Crystal record: Fe2PtNi (C2/m)

The starting structure is that of NiCu (R-3m), with Cu replaced by Fe and half of the Ni replaced by Pt in one ordered arrangement.

The geometry is from PBE (420 eV cutoff) under symmetry constraints. Values from the machine-learned potential PET-OMat-S follow a separate relaxation.

Computing times, on virtual CPUs of a shared Intel Xeon (Granite Rapids) server
Method | k-points | One run
PBE | 15×15×9 | 37 s on 16 CPUs
PET-OMat-S | n/a | under 1 s on 1 CPU
One run is the wall time to compute the 4-atom cell from scratch, at fixed geometry with those k-points, plus any analysis of its bands, orbitals and charges, which differs between methods.

The density of states is a broadened average over interpolated bands, and can be 20% or more from the value at the Fermi level itself. The Fermi velocity is from interpolated bands, which at times puts it 10 to 20% too low. Bulk Fe2PtNi was computed with parallel spins. At its relaxed geometry under PBE, the lower of two antiparallel starts ends about 20 meV per magnetic atom higher, and no other order was tried.

Formation energy (eV/atom): PBE gives −0.076, PET-OMat-S gives −0.091
Spin moment per atom (μB): PBE gives 1.63
Volume per atom (Å³): PBE gives 12.78, PET-OMat-S gives 12.69
Bulk modulus (GPa): PET-OMat-S gives 167
Density of states at E_F (states/eV per atom): PBE gives 0.85
Highest phonon at Γ (cm⁻¹): PBE gives 245, PET-OMat-S gives 248
Mean Fermi velocity (10⁵ m/s): PBE gives 3.2

It has no band gap in PBE, and the states at the Fermi level are mainly Fe d and Ni d. The force field EAM has no result, as it relaxes the parent to another structure.

At 0 K, PBE finds no imaginary vibration at the zone centre.

The crystal is monoclinic (C2/m). Its primitive cell in extended XYZ format, in Å:
4
Lattice="4.3475 -1.3378 -0.0307 4.3475 1.3378 -0.0307 -0.8124 0 4.3997" pbc="T T T"
Fe 5.927 0 3.311
Fe 1.956 0 1.028
Ni 4.347 0 -0.031
Pt -0.406 0 2.2